Relaxed structures: TaSi2

In TaSi2, a fraction x of the Si atoms was replaced by Ge. Every composition used one cell of 9 atoms with 6 of these sites, and the atoms and the lattice relaxed.

TaSi2 (P6422), relaxed in LDA (VASP):
{"group": "P6_422", "cell": {"a": 4.747, "c": 6.527}, "sites": [["Si", "6i", 0.1593, 0.3186, 0], ["Ta", "3c", 0, 0.5, "1/3"]]}

TaSi2 (P6422), relaxed in SCAN (GPAW):
{"group": "P6_422", "cell": {"a": 4.77, "c": 6.533}, "sites": [["Si", "6i", 0.1588, 0.3176, 0], ["Ta", "3c", 0, 0.5, "1/3"]]}

TaSi2 (P6422), relaxed in mBEEF (VASP):
{"group": "P6_422", "cell": {"a": 4.745, "c": 6.497}, "sites": [["Si", "6i", 0.1584, 0.3168, 0], ["Ta", "3c", 0, 0.5, "1/3"]]}

TaSi2 (P6422), relaxed in HSE06 (our DFT code):
{"group": "P6_422", "cell": {"a": 4.78, "c": 6.544}, "sites": [["Si", "6i", 0.1585, 0.3169, 0], ["Ta", "3c", 0, 0.5, "1/3"]]}

TaSi2 (P6422), relaxed in HSEsol (our DFT code):
{"group": "P6_422", "cell": {"a": 4.751, "c": 6.517}, "sites": [["Si", "6i", 0.1586, 0.3173, 0], ["Ta", "3c", 0, 0.5, "1/3"]]}

TaSiGe (P3112), relaxed in r2SCAN (our DFT code):
{"group": "P3_112", "cell": {"a": 4.875, "c": 6.649}, "sites": [["Ge", "3a", 0.0099, 0.5049, 0], ["Si", "3a", 0.1731, 0.3461, "2/3"], ["Ta", "3a", 0.3281, 0.164, 0]]}

TaSiGe (P3112), relaxed in PBEsol (our DFT code):
{"group": "P3_112", "cell": {"a": 4.851, "c": 6.642}, "sites": [["Ge", "3a", 0.1624, 0.3247, "2/3"], ["Si", "3a", 0.3219, 0.1609, 0], ["Ta", "3a", 0.5025, 0.005, "2/3"]]}

TaSiGe (P3112), relaxed in LDA (VASP):
{"group": "P3_112", "cell": {"a": 4.829, "c": 6.609}, "sites": [["Ge", "3a", 0.0085, 0.5043, 0], ["Si", "3a", 0.1723, 0.3447, "2/3"], ["Ta", "3a", 0.3287, 0.1643, 0]]}

TaSiGe (P3112), relaxed in SCAN (GPAW):
{"group": "P3_112", "cell": {"a": 4.85, "c": 6.632}, "sites": [["Ge", "3a", 0.163, 0.326, "2/3"], ["Si", "3a", 0.3217, 0.1609, 0], ["Ta", "3a", 0.5028, 0.0056, "2/3"]]}

TaSiGe (P3112), relaxed in mBEEF (VASP):
{"group": "P3_112", "cell": {"a": 4.826, "c": 6.617}, "sites": [["Ge", "3a", 0.1643, 0.3287, "2/3"], ["Si", "3a", 0.3193, 0.1596, 0], ["Ta", "3a", 0.5037, 0.0075, "2/3"]]}

TaSiGe (P3112), relaxed in HSE06 (our DFT code):
{"group": "P3_112", "cell": {"a": 4.871, "c": 6.639}, "sites": [["Ge", "3a", 0.0095, 0.5047, 0], ["Si", "3a", 0.1733, 0.3466, "2/3"], ["Ta", "3a", 0.3275, 0.1638, 0]]}

TaSiGe (P3112), relaxed in HSEsol (our DFT code):
{"group": "P3_112", "cell": {"a": 4.837, "c": 6.603}, "sites": [["Ge", "3a", 0.162, 0.324, "2/3"], ["Si", "3a", 0.3201, 0.1601, 0], ["Ta", "3a", 0.5027, 0.0055, "2/3"]]}

Ta3SiGe5 (C2), relaxed in r2SCAN (our DFT code):
{"group": "C2", "cell": {"a": 4.941, "b": 8.553, "c": 6.711, "beta": 90.08}, "sites": [["Ge", "2b", 0, 0.1622, 0.5], ["Ge", "4c", 0.2427, 0.916, 0.1702], ["Ge", "4c", 0.2446, 0.0821, 0.8348], ["Si", "2b", 0, 0.8394, 0.5], ["Ta", "2b", 0, 0.5006, 0.5], ["Ta", "4c", 0.247, 0.7509, 0.8296]]}

TaGe2 (P6422), relaxed in r2SCAN (our DFT code):
{"group": "P6_422", "cell": {"a": 4.971, "c": 6.742}, "sites": [["Ge", "6i", 0.1636, 0.3273, 0], ["Ta", "3c", 0, 0.5, "1/3"]]}

TaGe2 (P6422), relaxed in LDA (VASP):
{"group": "P6_422", "cell": {"a": 4.912, "c": 6.69}, "sites": [["Ge", "6i", 0.164, 0.3281, 0], ["Ta", "3c", 0, 0.5, "1/3"]]}

TaGe2 (P6422), relaxed in SCAN (GPAW):
{"group": "P6_422", "cell": {"a": 4.931, "c": 6.718}, "sites": [["Ge", "6i", 0.1641, 0.3282, 0], ["Ta", "3c", 0, 0.5, "1/3"]]}

TaGe2 (P6422), relaxed in mBEEF (VASP):
{"group": "P6_422", "cell": {"a": 4.907, "c": 6.709}, "sites": [["Ge", "6i", 0.1657, 0.3315, 0], ["Ta", "3c", 0, 0.5, "1/3"]]}

TaGe2 (P6422), relaxed in HSE06 (our DFT code):
{"group": "P6_422", "cell": {"a": 4.963, "c": 6.733}, "sites": [["Ge", "6i", 0.1635, 0.327, 0], ["Ta", "3c", 0, 0.5, "1/3"]]}
